Relaxed structures: Al3B5N8

Hydrostatic pressure was applied to Al3B5N8. The atoms and the lattice relaxed at each pressure.

Al3B5N8 (P3m1), at 1 GPa, relaxed in r2SCAN+D3(BJ) (VASP):
{"group": "P3m1", "cell": {"a": 2.62, "c": 26.441}, "sites": [["Al", "1a", 0, 0, 0.1756], ["Al", "1a", 0, 0, 0.569], ["Al", "1a", 0, 0, 0.6631], ["B", "1a", 0, 0, 0.0511], ["B", "1a", 0, 0, 0.3094], ["B", "1a", 0, 0, 0.431], ["B", "1a", 0, 0, 0.8116], ["B", "1a", 0, 0, 0.9316], ["N", "1b", "1/3", "2/3", 0.2008], ["N", "1b", "1/3", "2/3", 0.4314], ["N", "1b", "1/3", "2/3", 0.7056], ["N", "1b", "1/3", "2/3", 0.9328], ["N", "1c", "2/3", "1/3", 0.0521], ["N", "1c", "2/3", "1/3", 0.3101], ["N", "1c", "2/3", "1/3", 0.6118], ["N", "1c", "2/3", "1/3", 0.8132]]}

Al3B5N8 (P3m1), at 1 GPa, relaxed in PBE+D3(BJ) (VASP):
{"group": "P3m1", "cell": {"a": 2.621, "c": 26.218}, "sites": [["Al", "1a", 0, 0, 0.1722], ["Al", "1a", 0, 0, 0.5665], ["Al", "1a", 0, 0, 0.662], ["B", "1a", 0, 0, 0.0523], ["B", "1a", 0, 0, 0.3083], ["B", "1a", 0, 0, 0.4321], ["B", "1a", 0, 0, 0.8135], ["B", "1a", 0, 0, 0.9331], ["N", "1b", "1/3", "2/3", 0.1995], ["N", "1b", "1/3", "2/3", 0.4324], ["N", "1b", "1/3", "2/3", 0.7061], ["N", "1b", "1/3", "2/3", 0.9344], ["N", "1c", "2/3", "1/3", 0.0532], ["N", "1c", "2/3", "1/3", 0.3089], ["N", "1c", "2/3", "1/3", 0.6106], ["N", "1c", "2/3", "1/3", 0.815]]}

Al3B5N8 (P3m1), at 2 GPa, relaxed in r2SCAN+D3(BJ) (VASP):
{"group": "P3m1", "cell": {"a": 2.616, "c": 25.995}, "sites": [["Al", "1a", 0, 0, 0.175], ["Al", "1a", 0, 0, 0.5676], ["Al", "1a", 0, 0, 0.6632], ["B", "1a", 0, 0, 0.0512], ["B", "1a", 0, 0, 0.3091], ["B", "1a", 0, 0, 0.4303], ["B", "1a", 0, 0, 0.8125], ["B", "1a", 0, 0, 0.9321], ["N", "1b", "1/3", "2/3", 0.2008], ["N", "1b", "1/3", "2/3", 0.4307], ["N", "1b", "1/3", "2/3", 0.7065], ["N", "1b", "1/3", "2/3", 0.9334], ["N", "1c", "2/3", "1/3", 0.0523], ["N", "1c", "2/3", "1/3", 0.3098], ["N", "1c", "2/3", "1/3", 0.6113], ["N", "1c", "2/3", "1/3", 0.8142]]}

Al3B5N8 (P3m1), at 2 GPa, relaxed in PBE+D3(BJ) (VASP):
{"group": "P3m1", "cell": {"a": 2.618, "c": 25.737}, "sites": [["Al", "1a", 0, 0, 0.172], ["Al", "1a", 0, 0, 0.5651], ["Al", "1a", 0, 0, 0.6623], ["B", "1a", 0, 0, 0.0523], ["B", "1a", 0, 0, 0.3084], ["B", "1a", 0, 0, 0.4308], ["B", "1a", 0, 0, 0.8143], ["B", "1a", 0, 0, 0.9335], ["N", "1b", "1/3", "2/3", 0.1999], ["N", "1b", "1/3", "2/3", 0.431], ["N", "1b", "1/3", "2/3", 0.7072], ["N", "1b", "1/3", "2/3", 0.9349], ["N", "1c", "2/3", "1/3", 0.0533], ["N", "1c", "2/3", "1/3", 0.3091], ["N", "1c", "2/3", "1/3", 0.61], ["N", "1c", "2/3", "1/3", 0.8159]]}

Al3B5N8 (P3m1), at 3 GPa, relaxed in r2SCAN+D3(BJ) (VASP):
{"group": "P3m1", "cell": {"a": 2.613, "c": 25.632}, "sites": [["Al", "1a", 0, 0, 0.1744], ["Al", "1a", 0, 0, 0.5666], ["Al", "1a", 0, 0, 0.6634], ["B", "1a", 0, 0, 0.0512], ["B", "1a", 0, 0, 0.3086], ["B", "1a", 0, 0, 0.4296], ["B", "1a", 0, 0, 0.8133], ["B", "1a", 0, 0, 0.9325], ["N", "1b", "1/3", "2/3", 0.2008], ["N", "1b", "1/3", "2/3", 0.43], ["N", "1b", "1/3", "2/3", 0.7074], ["N", "1b", "1/3", "2/3", 0.934], ["N", "1c", "2/3", "1/3", 0.0524], ["N", "1c", "2/3", "1/3", 0.3094], ["N", "1c", "2/3", "1/3", 0.6109], ["N", "1c", "2/3", "1/3", 0.8151]]}

Al3B5N8 (P3m1), at 3 GPa, relaxed in PBE+D3(BJ) (VASP):
{"group": "P3m1", "cell": {"a": 2.615, "c": 25.323}, "sites": [["Al", "1a", 0, 0, 0.1712], ["Al", "1a", 0, 0, 0.5639], ["Al", "1a", 0, 0, 0.6626], ["B", "1a", 0, 0, 0.0526], ["B", "1a", 0, 0, 0.3077], ["B", "1a", 0, 0, 0.43], ["B", "1a", 0, 0, 0.8154], ["B", "1a", 0, 0, 0.9341], ["N", "1b", "1/3", "2/3", 0.1996], ["N", "1b", "1/3", "2/3", 0.4303], ["N", "1b", "1/3", "2/3", 0.7082], ["N", "1b", "1/3", "2/3", 0.9356], ["N", "1c", "2/3", "1/3", 0.0538], ["N", "1c", "2/3", "1/3", 0.3085], ["N", "1c", "2/3", "1/3", 0.6096], ["N", "1c", "2/3", "1/3", 0.8171]]}
